Tetragonal NaLiTe from first principles

The starting structure is a calculated one from the Open Quantum Materials Database.

We optimised the atoms and lattice with plane-wave HSE06 in VASP, keeping the symmetry. For comparison we relaxed it with r2SCAN (VASP), the machine-learned potential PET-MAD-S 1.6 and TPSS (VASP).

Computing times, on virtual CPUs of a shared Intel Xeon server
Method | k-points | One run
HSE06 (VASP) | 5×5×4 | 5.9 min on 4 CPUs
r2SCAN (VASP) | 5×5×4 | 91 s on 1 CPU
TPSS (VASP) | 5×5×4 | 63 s on 1 CPU
SCAN+rVV10 (VASP) | 5×5×4 | 2.6 min on 1 CPU
RS-DDH (VASP) | 3×3×2 | 66 s on 1 CPU
HSE06+BSE (VASP) | 6×6×4 | 16 min on 16 CPUs
PET-MAD-S 1.6 | n/a | under 1 s on 1 CPU
One run is the wall time to compute the 6-atom cell from scratch, at fixed geometry with those k-points, plus any analysis of its bands, orbitals and charges, which differs between methods. One run of RS-DDH (VASP) leaves out the run for its permittivity. The time of a method with +BSE in its name includes its semilocal bands and screening, but not the run whose gap it borrows.

Spin-orbit coupling is left out of the properties listed below, though the crystal holds Te.

The crystal is tetragonal (P42/mmc). Its primitive cell in POSCAR format:
NaLiTe
1.0
4.916 0 0
0 4.916 0
0 0 6.9597
Li Na Te
2 2 2
Direct
0.5 0.5 0.25
0.5 0.5 0.75
0 0 0.25
0 0 0.75
0 0.5 0
0.5 0 0.5

Property | Method and value
Band gap (eV) | HSE06 gives 3.26, r2SCAN gives 3.11, TPSS gives 2.62
Formation energy (eV/atom) | HSE06 gives −1.056, r2SCAN gives −1.124, PET-MAD-S 1.6 gives −1.127, TPSS gives −0.986
Volume per atom (Å³) | HSE06 gives 28.03, r2SCAN gives 27.97, PET-MAD-S 1.6 gives 27.73, TPSS gives 28.55
Bulk modulus (GPa) | PET-MAD-S 1.6 gives 24
Harmonic-mean electron mass (m_e) | r2SCAN gives 0.309, TPSS gives 0.239
Harmonic-mean hole mass (m_e) | r2SCAN gives 0.64, TPSS gives 0.60
Shear modulus (GPa) | PET-MAD-S 1.6 gives 12
Debye temperature from elasticity (K) | PET-MAD-S 1.6 gives 211

In HSE06 the gap is direct; the valence edge is mainly Te p; the conduction edge is mainly Te s. Excitons were added by the Bethe-Salpeter equation (HSE06+BSE, in VASP), on r2SCAN bands moved rigidly to the gap of HSE06. The equation's k-mesh and limited bands can put its refractive index 5% off, or 10% near the absorption edge. HSE06's gap is often 1 to 3 eV too narrow in a wide-gap crystal, and about 1 eV in a thin film, which puts the excitons too low by as much, and an index up to 15% too high. In HSE06+BSE, the mean refractive index at 589 nm is 2.64.

A sample of this composition has been made, with a cell that fits Pnma (Hitzbleck et al., 1989).

At 0 K, PBEsol in the program GPAW finds no imaginary vibration at the zone centre.